Relaxed structures: VGaO2

Films of VGaO2 with (11-20) faces were cut to different thicknesses. Each has the bulk's composition, and bare surfaces. Indices refer to the conventional cell of the ordered crystal (R-3m). The in-plane lattice was held at the bulk's, and all atoms relaxed.

VGaO2 (R-3m), relaxed in r2SCAN:
{"group": "R-3m", "cell": {"a": 2.783, "c": 19.448}, "sites": [["Ga", "3a", 0, 0, 0], ["O", "6c", 0, 0, 0.108], ["V", "3b", 0, 0, 0.5]]}

VGaO2 (R-3m), relaxed in r2SCAN+rVV10:
{"group": "R-3m", "cell": {"a": 2.768, "c": 19.35}, "sites": [["Ga", "3a", 0, 0, 0], ["O", "6c", 0, 0, 0.1072], ["V", "3b", 0, 0, 0.5]]}

The (11-20) surface of VGaO2 (R-3m), 4.1 Å film, relaxed in r2SCAN:
12
Lattice="6.6802 -0.0232 0 -1.1436 4.6837 0 0 0 15.7591" pbc="T T F"
O 4.006 1.678 6.444
O 1.531 2.982 6.444
Ga -0.572 2.342 6.59
V 3.34 -0.012 6.759
Ga 0 0 7.88
O 1.93 0.522 7.88
V 2.768 2.33 7.88
O 3.607 4.138 7.88
V 3.34 -0.012 9
Ga -0.572 2.342 9.17
O 4.006 1.678 9.315
O 1.531 2.982 9.315

The (11-20) surface of VGaO2 (R-3m), 4.1 Å film, relaxed in PBEsol:
12
Lattice="6.7055 -0.0015 0 -1.1329 4.6398 0 0 0 15.7591" pbc="T T F"
O 4.028 1.689 6.454
O 1.545 2.95 6.454
Ga -0.566 2.32 6.583
V 3.353 -0.001 6.758
Ga 0 0 7.88
O 1.947 0.526 7.88
V 2.786 2.319 7.88
O 3.626 4.112 7.88
V 3.353 -0.001 9.001
Ga -0.566 2.32 9.176
O 4.028 1.689 9.305
O 1.545 2.95 9.305

The (11-20) surface of VGaO2 (R-3m), 4.1 Å film, relaxed in r2SCAN+rVV10:
12
Lattice="6.6448 -0.0224 0 -1.1371 4.657 0 0 0 15.7591" pbc="T T F"
O 3.995 1.677 6.442
O 1.513 2.957 6.442
Ga -0.569 2.329 6.598
V 3.322 -0.011 6.755
Ga 0 0 7.88
O 1.917 0.516 7.88
V 2.754 2.317 7.88
O 3.591 4.119 7.88
V 3.322 -0.011 9.004
Ga -0.569 2.329 9.161
O 3.995 1.677 9.317
O 1.513 2.957 9.317

The (11-20) surface of VGaO2 (R-3m), 5.5 Å film, relaxed in r2SCAN:
16
Lattice="6.6802 -0.0232 0 -1.1436 4.6837 0 0 0 17.1386" pbc="T T F"
O 3.964 1.614 6.442
O 1.572 3.046 6.442
Ga -0.572 2.342 6.703
V 3.34 -0.012 6.841
Ga 0 0 7.155
O 1.886 0.543 7.884
O 3.651 4.117 7.884
V 2.768 2.33 7.981
V 3.34 -0.012 9.158
O 4.222 1.775 9.255
O 1.314 2.885 9.255
Ga -0.572 2.342 9.984
V 2.768 2.33 10.298
Ga 0 0 10.436
O 2.144 0.705 10.696
O 3.392 3.956 10.696

The (11-20) surface of VGaO2 (R-3m), 5.5 Å film, relaxed in PBEsol:
16
Lattice="6.7055 -0.0015 0 -1.1329 4.6398 0 0 0 17.1386" pbc="T T F"
O 3.995 1.624 6.448
O 1.578 3.015 6.448
Ga -0.566 2.32 6.735
V 3.353 -0.001 6.838
Ga 0 0 7.292
O 1.923 0.539 7.897
O 3.65 4.1 7.897
V 2.786 2.319 7.962
V 3.353 -0.001 9.176
O 4.216 1.78 9.241
O 1.356 2.858 9.241
Ga -0.566 2.32 9.847
V 2.786 2.319 10.3
Ga 0 0 10.404
O 2.145 0.695 10.691
O 3.428 3.943 10.691

The (11-20) surface of VGaO2 (R-3m), 5.5 Å film, relaxed in r2SCAN+rVV10:
16
Lattice="6.6448 -0.0224 0 -1.1371 4.657 0 0 0 17.1386" pbc="T T F"
O 3.948 1.614 6.442
O 1.559 3.02 6.442
Ga -0.569 2.329 6.702
V 3.322 -0.011 6.839
Ga 0 0 7.15
O 1.868 0.535 7.887
O 3.64 4.1 7.887
V 2.754 2.317 7.985
V 3.322 -0.011 9.154
O 4.209 1.771 9.252
O 1.299 2.864 9.252
Ga -0.569 2.329 9.989
V 2.754 2.317 10.3
Ga 0 0 10.436
O 2.128 0.692 10.696
O 3.38 3.943 10.696

The (11-20) surface of VGaO2 (R-3m), 6.9 Å film, relaxed in r2SCAN:
20
Lattice="6.6802 -0.0232 0 -1.1436 4.6837 0 0 0 18.5181" pbc="T T F"
O 4.049 1.693 6.392
O 1.488 2.968 6.392
Ga -0.572 2.342 6.636
V 3.34 -0.012 6.779
Ga 0 0 7.697
V 2.768 2.33 7.65
O 1.97 0.516 7.885
O 3.566 4.144 7.885
V 3.34 -0.012 9.259
O 3.955 1.792 9.259
Ga -0.572 2.342 9.259
O 1.581 2.868 9.259
O 1.97 0.516 10.633
O 3.566 4.144 10.633
Ga 0 0 10.821
V 2.768 2.33 10.868
V 3.34 -0.012 11.739
Ga -0.572 2.342 11.882
O 4.049 1.693 12.126
O 1.488 2.968 12.126

The (11-20) surface of VGaO2 (R-3m), 6.9 Å film, relaxed in PBEsol:
20
Lattice="6.7055 -0.0015 0 -1.1329 4.6398 0 0 0 18.5181" pbc="T T F"
O 4.054 1.691 6.406
O 1.519 2.947 6.406
Ga -0.566 2.32 6.607
V 3.353 -0.001 6.781
V 2.786 2.319 7.679
Ga 0 0 7.811
O 1.992 0.518 7.887
O 3.581 4.12 7.887
V 3.353 -0.001 9.259
O 3.983 1.81 9.259
Ga -0.566 2.32 9.259
O 1.59 2.828 9.259
O 1.992 0.518 10.631
O 3.581 4.12 10.631
Ga 0 0 10.707
V 2.786 2.319 10.839
V 3.353 -0.001 11.737
Ga -0.566 2.32 11.911
O 4.054 1.691 12.112
O 1.519 2.947 12.112

The (11-20) surface of VGaO2 (R-3m), 6.9 Å film, relaxed in r2SCAN+rVV10:
20
Lattice="6.6448 -0.0224 0 -1.1371 4.657 0 0 0 18.5181" pbc="T T F"
O 4.043 1.693 6.392
O 1.465 2.942 6.392
Ga -0.569 2.329 6.654
V 3.322 -0.011 6.778
Ga 0 0 7.715
V 2.754 2.317 7.652
O 1.955 0.51 7.892
O 3.553 4.125 7.892
V 3.322 -0.011 9.259
O 3.944 1.789 9.259
Ga -0.569 2.329 9.259
O 1.564 2.846 9.259
O 1.955 0.51 10.626
O 3.553 4.125 10.626
Ga 0 0 10.803
V 2.754 2.317 10.866
V 3.322 -0.011 11.74
Ga -0.569 2.329 11.864
O 4.043 1.693 12.126
O 1.465 2.942 12.126

The (11-20) surface of VGaO2 (R-3m), 8.3 Å film, relaxed in r2SCAN:
24
Lattice="6.6802 -0.0232 0 -1.1436 4.6837 0 0 0 19.8976" pbc="T T F"
O 4.034 1.679 6.421
O 1.502 2.981 6.421
Ga -0.572 2.342 6.725
V 3.34 -0.012 6.784
Ga 0 0 7.409
V 2.768 2.33 7.733
O 1.911 0.518 7.848
O 3.625 4.143 7.848
V 3.34 -0.012 9.09
O 3.97 1.802 9.25
O 1.567 2.859 9.25
Ga -0.572 2.342 9.454
Ga 0 0 10.443
O 2.139 0.517 10.647
O 3.398 4.144 10.647
V 2.768 2.33 10.807
O 4.197 1.801 12.049
O 1.34 2.86 12.049
V 3.34 -0.012 12.165
Ga -0.572 2.342 12.489
V 2.768 2.33 13.113
Ga 0 0 13.173
O 2.074 0.639 13.477
O 3.463 4.021 13.477

The (11-20) surface of VGaO2 (R-3m), 8.3 Å film, relaxed in PBEsol:
24
Lattice="6.7055 -0.0015 0 -1.1329 4.6398 0 0 0 19.8976" pbc="T T F"
O 4.058 1.688 6.436
O 1.514 2.951 6.436
V 3.353 -0.001 6.785
Ga -0.566 2.32 6.758
Ga 0 0 7.6
V 2.786 2.319 7.74
O 1.942 0.529 7.854
O 3.631 4.11 7.854
V 3.353 -0.001 9.102
O 3.995 1.806 9.252
O 1.577 2.833 9.252
Ga -0.566 2.32 9.457
Ga 0 0 10.441
O 2.144 0.513 10.646
O 3.429 4.126 10.646
V 2.786 2.319 10.796
O 4.197 1.79 12.044
O 1.376 2.848 12.044
V 3.353 -0.001 12.158
Ga -0.566 2.32 12.297
Ga 0 0 13.14
V 2.786 2.319 13.112
O 2.081 0.631 13.461
O 3.492 4.008 13.461

The (11-20) surface of VGaO2 (R-3m), 8.3 Å film, relaxed in r2SCAN+rVV10:
24
Lattice="6.6448 -0.0224 0 -1.1371 4.657 0 0 0 19.8976" pbc="T T F"
O 4.022 1.677 6.421
O 1.486 2.958 6.421
Ga -0.569 2.329 6.728
V 3.322 -0.011 6.783
Ga 0 0 7.419
V 2.754 2.317 7.741
O 1.897 0.511 7.855
O 3.611 4.124 7.855
V 3.322 -0.011 9.091
O 3.958 1.797 9.251
O 1.55 2.838 9.251
Ga -0.569 2.329 9.45
Ga 0 0 10.447
O 2.119 0.509 10.646
O 3.389 4.125 10.646
V 2.754 2.317 10.807
O 4.179 1.795 12.043
O 1.328 2.839 12.043
V 3.322 -0.011 12.157
Ga -0.569 2.329 12.479
V 2.754 2.317 13.115
Ga 0 0 13.17
O 2.055 0.629 13.477
O 3.453 4.005 13.477
